Relaxed structures: RbMgSbBr6

The amount of Cl in RbMgSbBr6 was varied, by putting it in place of one Br atom in cells of 54, 27 and 9 atoms. In each cell the atoms and the lattice relaxed.

RbMgSbBr6 (P312), relaxed in r2SCAN+D3(BJ)+SOC:
{"group": "P312", "cell": {"a": 7.096, "c": 7.388}, "sites": [["Br", "6l", 0.0148, 0.3784, 0.2857], ["Mg", "1d", "1/3", "2/3", 0.5], ["Rb", "1a", 0, 0, 0], ["Sb", "1f", "2/3", "1/3", 0.5]]}

Cl substituting for Br in RbMgSbBr6 (P312), 2.78% Cl, relaxed in HSE06:
54
Lattice="10.6714 6.1564 -0.0078 10.69 -6.1886 0.0319 -7.1377 0.0598 -15.4309" pbc="T T T"
Rb 7.12 0.013 -15.406
Rb 3.46 -5.951 -15.289
Br 5.694 -2.301 -13.181
Br -4.491 -0.076 -13.159
Br 2.622 -0.097 -13.159
Br 9.821 -0.063 -13.181
Br -1.268 2.367 -13.187
Br 2.183 3.929 -13.173
Br -1.364 -2.206 -13.132
Br 5.885 2.317 -13.141
Cl 2.317 -3.781 -12.978
Sb 7.112 -4.111 -11.572
Mg 3.522 -2.095 -11.598
Mg 10.693 -2.046 -11.587
Sb 3.557 2.044 -11.586
Sb 10.698 2.079 -11.556
Mg 7.121 4.12 -11.584
Br 4.801 -3.847 -9.997
Br 1.379 -2.223 -9.957
Br 8.502 -2.203 -10.03
Br -2.641 -0.057 -10.011
Br 4.485 -0.1 -10.035
Br 11.613 -0.07 -9.998
Br 1.228 2.344 -10.03
Br 8.393 2.316 -10.016
Br 4.956 3.905 -10.001
Rb 7.108 -0.008 -7.701
Rb 14.242 -0.008 -7.695
Rb -0.023 0.051 -7.702
Br 9.413 -3.829 -5.391
Br 5.722 -2.224 -5.389
Br 12.836 -2.24 -5.412
Br 2.622 -0.075 -5.429
Br 9.737 -0.072 -5.394
Br 16.873 -0.084 -5.407
Br 5.861 2.343 -5.443
Br 12.987 2.321 -5.394
Br 9.286 3.94 -5.423
Sb 3.542 2.075 -3.869
Mg 7.11 4.129 -3.865
Sb 7.105 -4.1 -3.815
Mg 3.539 -2.035 -3.82
Mg 10.675 -2.035 -3.827
Sb 10.667 2.081 -3.823
Br 11.923 -3.833 -2.26
Br 15.623 -2.24 -2.271
Br 18.717 -0.08 -2.256
Br 4.468 -0.045 -2.277
Br 8.339 2.346 -2.275
Br 12.023 3.979 -2.266
Br 8.514 -2.245 -2.235
Br 11.595 -0.062 -2.25
Br 15.458 2.342 -2.243
Rb 7.114 0 -0.005

Cl substituting for Br in RbMgSbBr6 (P312), 2.78% Cl, relaxed in PBEsol:
54
Lattice="10.5482 6.0849 -0.0064 10.5685 -6.1202 0.0316 -7.057 0.059 -15.1831" pbc="T T T"
Rb 7.032 0.009 -15.153
Rb 3.427 -5.895 -15.046
Br 5.621 -2.263 -12.999
Br -1.349 -2.169 -12.954
Br -4.449 -0.082 -12.975
Br 2.576 -0.102 -12.974
Br 9.698 -0.07 -12.997
Br -1.241 2.333 -12.993
Br 5.822 2.289 -12.96
Br 2.156 3.898 -12.985
Cl 2.292 -3.753 -12.797
Sb 7.029 -4.065 -11.381
Mg 3.482 -2.067 -11.409
Mg 10.57 -2.023 -11.391
Sb 3.513 2.022 -11.396
Sb 10.575 2.054 -11.375
Mg 7.038 4.071 -11.395
Br 4.726 -3.813 -9.808
Br 1.364 -2.175 -9.775
Br 8.402 -2.162 -9.836
Br -2.598 -0.06 -9.821
Br 4.454 -0.108 -9.846
Br 11.493 -0.077 -9.808
Br 1.201 2.314 -9.831
Br 8.271 2.282 -9.829
Br 4.894 3.879 -9.811
Rb -0.02 0.046 -7.577
Rb 7.026 -0.001 -7.578
Rb 14.077 -0.012 -7.57
Br 2.583 -0.082 -5.37
Br 5.807 2.304 -5.377
Br 9.178 3.904 -5.367
Br 9.321 -3.795 -5.335
Br 5.659 -2.186 -5.331
Br 12.695 -2.203 -5.348
Br 9.615 -0.08 -5.338
Br 16.664 -0.098 -5.346
Br 12.851 2.285 -5.34
Sb 7.023 -4.057 -3.756
Mg 3.499 -2.014 -3.761
Mg 10.554 -2.017 -3.765
Sb 3.503 2.048 -3.802
Sb 10.546 2.053 -3.764
Mg 7.029 4.08 -3.799
Br 11.77 -3.803 -2.195
Br 8.413 -2.204 -2.177
Br 15.448 -2.206 -2.199
Br 4.434 -0.058 -2.21
Br 11.478 -0.072 -2.188
Br 18.521 -0.091 -2.193
Br 8.232 2.307 -2.21
Br 15.264 2.296 -2.185
Br 11.884 3.952 -2.204
Rb 7.034 0.002 -0.003

Cl substituting for Br in RbMgSbBr6 (P312), 2.78% Cl, relaxed in r2SCAN:
54
Lattice="10.6317 6.1316 -0.0076 10.6554 -6.1727 0.0339 -7.1146 0.0654 -15.2716" pbc="T T T"
Rb 7.093 0.007 -15.24
Rb 3.449 -5.928 -15.13
Br 5.667 -2.285 -13.073
Br 9.781 -0.067 -13.072
Br -1.253 2.354 -13.072
Br 2.179 3.931 -13.061
Br -1.354 -2.181 -13.019
Br -4.49 -0.081 -13.047
Br 2.593 -0.105 -13.044
Br 5.873 2.3 -13.027
Cl 2.315 -3.781 -12.855
Sb 7.086 -4.099 -11.452
Mg 3.51 -2.084 -11.473
Mg 10.657 -2.04 -11.465
Sb 3.542 2.038 -11.466
Mg 7.094 4.105 -11.462
Sb 10.658 2.072 -11.434
Br 4.768 -3.848 -9.871
Br 8.467 -2.174 -9.909
Br -2.615 -0.056 -9.887
Br 4.494 -0.105 -9.911
Br 11.593 -0.079 -9.874
Br 1.206 2.328 -9.904
Br 8.338 2.297 -9.889
Br 4.928 3.915 -9.878
Br 1.372 -2.192 -9.831
Rb 7.084 -0.007 -7.622
Rb 14.19 -0.011 -7.612
Rb -0.023 0.053 -7.621
Br 9.394 -3.829 -5.355
Br 5.708 -2.201 -5.35
Br 12.797 -2.22 -5.375
Br 2.598 -0.083 -5.395
Br 9.687 -0.08 -5.357
Br 16.797 -0.098 -5.371
Br 5.854 2.32 -5.408
Br 12.954 2.296 -5.356
Br 9.257 3.938 -5.39
Sb 7.08 -4.09 -3.773
Mg 3.526 -2.028 -3.776
Mg 10.64 -2.033 -3.784
Sb 3.529 2.066 -3.829
Sb 10.629 2.071 -3.78
Mg 7.085 4.112 -3.826
Br 11.869 -3.838 -2.214
Br 8.482 -2.224 -2.188
Br 15.568 -2.222 -2.223
Br 4.472 -0.051 -2.23
Br 11.574 -0.071 -2.202
Br 18.672 -0.096 -2.212
Br 8.293 2.321 -2.23
Br 15.385 2.314 -2.196
Br 11.973 3.988 -2.217
Rb 7.089 -0.003 -0.003

Cl substituting for Br in RbMgSbBr6 (P312), 5.56% Cl, relaxed in HSE06:
27
Lattice="7.125 -0.0712 7.714 -3.5554 6.1284 7.6499 -3.5173 -6.2047 7.7293" pbc="T T T"
Br -2.299 -3.86 5.409
Br 4.49 -0.115 5.422
Br -2.206 3.951 5.44
Rb 0.056 -0.099 7.712
Br -1.394 -2.382 9.948
Br -4.465 -0.188 9.938
Br -1.202 2.225 9.944
Br 2.326 -3.908 9.976
Br 2.729 -0.155 9.952
Br 2.219 3.852 9.967
Mg -3.566 -2.167 11.538
Mg 3.605 -2.127 11.541
Sb -3.533 1.96 11.493
Mg 0.031 4.03 11.505
Sb 0.022 -4.194 11.56
Sb 3.6 1.999 11.585
Br -2.291 -3.918 13.143
Br 1.423 -2.298 13.109
Br -2.601 -0.165 13.067
Br 4.523 -0.153 13.136
Br 1.281 2.235 13.098
Br -2.134 3.821 13.075
Rb 0.01 -0.098 15.383
Rb 3.505 -6.071 15.564
Br -4.429 -0.218 17.647
Br 2.22 3.777 17.623
Cl 2.367 -3.929 17.88

Cl substituting for Br in RbMgSbBr6 (P312), 5.56% Cl, relaxed in PBEsol:
27
Lattice="7.0445 -0.0729 7.5901 -3.5155 6.0603 7.5253 -3.4737 -6.1337 7.6037" pbc="T T T"
Br -2.284 -3.824 5.354
Br 4.456 -0.12 5.362
Br -2.181 3.938 5.372
Rb 0.051 -0.101 7.591
Br -4.423 -0.192 9.747
Br 2.315 -3.867 9.792
Br -1.383 -2.346 9.757
Br 2.696 -0.156 9.76
Br -1.178 2.196 9.753
Br 2.196 3.817 9.772
Sb -3.491 1.938 11.31
Mg 0.033 3.982 11.321
Sb 0.022 -4.147 11.378
Mg -3.524 -2.138 11.353
Mg 3.569 -2.104 11.361
Sb 3.561 1.975 11.391
Br 1.406 -2.254 12.924
Br -2.545 -0.172 12.881
Br 1.245 2.201 12.91
Br -2.111 3.794 12.894
Br -2.283 -3.887 12.956
Br 4.49 -0.16 12.95
Rb 0.015 -0.087 15.136
Rb 3.476 -6.014 15.311
Br -4.384 -0.226 17.333
Br 2.199 3.744 17.313
Cl 2.345 -3.9 17.559

Cl substituting for Br in RbMgSbBr6 (P312), 5.56% Cl, relaxed in r2SCAN:
27
Lattice="7.1011 -0.0796 7.6332 -3.5461 6.1083 7.5653 -3.4982 -6.1847 7.6487" pbc="T T T"
Br -2.301 -3.859 5.37
Br 4.495 -0.124 5.383
Br -2.206 3.971 5.409
Rb 0.059 -0.111 7.635
Br 2.332 -3.905 9.849
Br -1.392 -2.371 9.816
Br -4.464 -0.202 9.808
Br 2.72 -0.159 9.821
Br -1.185 2.203 9.809
Br 2.219 3.844 9.837
Sb 0.023 -4.186 11.439
Mg -3.55 -2.158 11.425
Mg 3.601 -2.125 11.42
Sb -3.519 1.95 11.364
Mg 0.032 4.009 11.379
Sb 3.587 1.988 11.469
Br -2.562 -0.17 12.946
Br -2.297 -3.924 13.029
Br 1.418 -2.275 12.989
Br 4.533 -0.167 13.02
Br 1.25 2.21 12.981
Br -2.134 3.825 12.95
Rb 0.013 -0.099 15.221
Rb 3.5 -6.054 15.401
Br -4.421 -0.233 17.432
Br 2.221 3.769 17.408
Cl 2.369 -3.939 17.684

Cl substituting for Br in RbMgSbBr6 (P312), 16.7% Cl, relaxed in HSE06:
9
Lattice="7.0518 -0.0586 0.0556 -3.5766 6.1679 -0.1562 0.0594 -0.1585 7.6526" pbc="T T T"
Rb -0.077 0.137 0.102
Br 2.173 3.744 2.143
Br -0.894 5.924 2.057
Cl -1.208 2.264 2.336
Mg -0.016 3.973 3.681
Sb 3.548 1.927 3.81
Br 0.917 5.98 5.232
Br 1.236 2.205 5.323
Br -2.17 3.876 5.312

Cl substituting for Br in RbMgSbBr6 (P312), 16.7% Cl, relaxed in PBEsol:
9
Lattice="6.9675 -0.0733 0.0552 -3.5472 6.108 -0.1549 0.0597 -0.1583 7.522" pbc="T T T"
Rb -0.071 0.133 0.121
Br -0.876 5.852 1.981
Br 2.132 3.68 2.065
Cl -1.214 2.243 2.267
Mg -0.018 3.932 3.633
Sb 3.498 1.896 3.748
Br -2.159 3.884 5.238
Br 0.938 5.906 5.164
Br 1.176 2.162 5.262

Cl substituting for Br in RbMgSbBr6 (P312), 16.7% Cl, relaxed in r2SCAN:
9
Lattice="7.0192 -0.0821 0.0578 -3.5807 6.163 -0.1628 0.0627 -0.1669 7.5668" pbc="T T T"
Rb -0.074 0.137 0.119
Br -0.893 5.892 1.989
Br 2.154 3.706 2.08
Cl -1.22 2.258 2.293
Mg -0.021 3.962 3.647
Sb 3.521 1.904 3.77
Br 0.939 5.955 5.181
Br 1.183 2.176 5.286
Br -2.184 3.912 5.262

Cl substituting for Br in RbMgSbBr6 (P312), 16.7% Cl, relaxed in r2SCAN+D3(BJ)+SOC:
9
Lattice="6.9896 -0.1079 0.0596 -3.5882 6.1731 -0.1622 0.0669 -0.1705 7.311" pbc="T T T"
Rb -0.069 0.132 0.16
Br -0.846 5.886 1.842
Br 2.12 3.641 1.941
Cl -1.259 2.305 2.157
Mg -0.029 3.966 3.529
Sb 3.492 1.887 3.652
Br 0.935 5.942 5.045
Br -2.19 3.93 5.13
Br 1.141 2.171 5.157
